Relaxed structures: In2AsAl2P5

In In2AsAl2P5, every Al atom was replaced by B or Sb. Each began in the structure of In2AsAl2P5, and the atoms and the lattice relaxed within its symmetry.

In2AsAl2P5 (I-4m2), relaxed in PBEsol (our DFT code):
{"group": "I-4m2", "cell": {"a": 4.157, "c": 25.951}, "sites": [["Al", "4e", 0, 0, 0.2028], ["As", "2a", 0, 0, 0], ["In", "4e", 0, 0, 0.4006], ["P", "2d", 0, 0.5, 0.75], ["P", "4f", 0, 0.5, 0.1555], ["P", "4f", 0, 0.5, 0.5422]]}

In2AsAl2P5 (I-4m2), relaxed in OFR2 (VASP):
{"group": "I-4m2", "cell": {"a": 4.164, "c": 25.962}, "sites": [["Al", "4e", 0, 0, 0.2028], ["As", "2a", 0, 0, 0], ["In", "4e", 0, 0, 0.4005], ["P", "2d", 0, 0.5, 0.75], ["P", "4f", 0, 0.5, 0.1557], ["P", "4f", 0, 0.5, 0.5424]]}

In2AsSb2P5 (I-4m2), unstable to distortion according to a learned potential, relaxed in r2SCAN (our DFT code):
{"group": "I-4m2", "cell": {"a": 4.624, "c": 22.887}, "sites": [["As", "2a", 0, 0, 0], ["In", "4e", 0, 0, 0.4121], ["P", "2d", 0, 0.5, 0.75], ["P", "4f", 0, 0.5, 0.1469], ["P", "4f", 0, 0.5, 0.5352], ["Sb", "4e", 0, 0, 0.1979]]}

In2AsSb2P5 (I-4m2), unstable to distortion according to a learned potential, relaxed in OFR2 (VASP):
{"group": "I-4m2", "cell": {"a": 4.634, "c": 22.369}, "sites": [["As", "2a", 0, 0, 0], ["In", "4e", 0, 0, 0.4123], ["P", "2d", 0, 0.5, 0.75], ["P", "4f", 0, 0.5, 0.1461], ["P", "4f", 0, 0.5, 0.5351], ["Sb", "4e", 0, 0, 0.1981]]}

In2AsSb2P5 (I-4m2), held on the lattice of In2AsAl2P5, relaxed in PBEsol (our DFT code):
{"group": "I-4m2", "cell": {"a": 4.157, "c": 25.951}, "sites": [["As", "2a", 0, 0, 0], ["In", "4e", 0, 0, 0.4138], ["P", "2d", 0, 0.5, 0.75], ["P", "4f", 0, 0.5, 0.1354], ["P", "4f", 0, 0.5, 0.5361], ["Sb", "4e", 0, 0, 0.1904]]}

In2AsSb2P5 (I-4m2), held on the lattice of In2AsAl2P5, relaxed in r2SCAN (our DFT code):
{"group": "I-4m2", "cell": {"a": 4.166, "c": 26.179}, "sites": [["As", "2a", 0, 0, 0], ["In", "4e", 0, 0, 0.414], ["P", "2d", 0, 0.5, 0.75], ["P", "4f", 0, 0.5, 0.1348], ["P", "4f", 0, 0.5, 0.5358], ["Sb", "4e", 0, 0, 0.1896]]}

In2AsSb2P5 (I-4m2), held on the lattice of In2AsAl2P5, relaxed in OFR2 (VASP):
{"group": "I-4m2", "cell": {"a": 4.164, "c": 25.964}, "sites": [["As", "2a", 0, 0, 0], ["In", "4e", 0, 0, 0.4138], ["P", "2d", 0, 0.5, 0.75], ["P", "4f", 0, 0.5, 0.135], ["P", "4f", 0, 0.5, 0.5361], ["Sb", "4e", 0, 0, 0.1899]]}
